Cubic LaRuZn4 from first principles

LaRuZn4 was modelled from YRuZn4 (F-43m) by replacing Y by La.

Structure relaxed by r2SCAN in our DFT code. Relaxed separately: the hybrid HSE06 (our DFT code), PBEsol (GPAW) and the hybrid HISS+SOC (our DFT code).

Computing times, on virtual CPUs of a shared AMD EPYC server
Method | k-points | One run
r2SCAN (our DFT code) | 9×9×9 | 32 s on 1 CPU
r2SCAN (VASP) | 9×9×9 | not given
PBEsol (GPAW) | 9×9×9 | not given
OFR2 (VASP) | 9×9×9 | not given
MS2 (GPAW) | 9×9×9 | not given
HISS+SOC (our DFT code) | 7×7×7 | 2.2 min on 16 CPUs
HSE06 (our DFT code) | 7×7×7 | 60 s on 4 CPUs
One run is the wall time to compute the 6-atom cell from scratch, at fixed geometry with those k-points, plus any analysis of its bands, orbitals and charges, which differs between methods.

HSE06 tends to make a metal's bands too wide and its moments too large, so a GGA is often nearer to measurement. HISS+SOC tends to make a metal's bands too wide and its moments too large, so a GGA is often nearer to measurement. HISS is a doubly range-separated hybrid on PBE, with exact exchange only at middle range. The density of states is a broadened average over interpolated bands, and can be 20% or more from the value at the Fermi level itself.

The crystal is cubic (F-43m). Its primitive cell in extended XYZ format, in Å:
6
Lattice="0 3.6861 3.6861 3.6861 0 3.6861 3.6861 3.6861 0" pbc="T T T"
Zn 4.59 2.782 4.59
Zn 4.59 4.59 2.782
Zn 2.782 2.782 2.782
Zn 2.782 4.59 4.59
La 0 0 0
Ru 5.529 5.529 5.529

Property | Method and value
Formation energy (eV/atom) | r2SCAN gives −0.194, HSE06 gives −0.209, PBEsol gives −0.165
Volume per atom (Å³) | r2SCAN gives 16.70, HSE06 gives 17.00, PBEsol gives 16.27, HISS+SOC gives 16.89
Bulk modulus (GPa) | HSE06 gives 99
Density of states at E_F (states/eV per atom) | r2SCAN gives 0.58, HSE06 gives 0.39, PBEsol gives 0.63, HISS+SOC gives 0.28
Shear modulus (GPa) | HSE06 gives 40
Debye temperature from elasticity (K) | HSE06 gives 289
Highest phonon at Γ (cm⁻¹) | HSE06 gives 262

It has no band gap in r2SCAN, and the states at the Fermi level are mainly Ru d and Zn p. It has none in HISS+SOC or HSE06 either.

At 0 K, rVV10 in our DFT code finds no imaginary vibration at the zone centre.